Relaxed structures: Mn2AlB2

In Mn2AlB2, every Mn atom was replaced by Cr, Fe, Mo or Re. Each began in the structure of Mn2AlB2, and the atoms and the lattice relaxed within its symmetry.

Mo2AlB2 (Cmmm), held on the lattice of Mn2AlB2, relaxed in PBEsol:
{"group": "Cmmm", "cell": {"a": 2.87, "b": 10.997, "c": 2.798}, "sites": [["Al", "2a", 0, 0, 0], ["B", "4i", 0, 0.2065, 0], ["Mo", "4j", 0, 0.3616, 0.5]]}
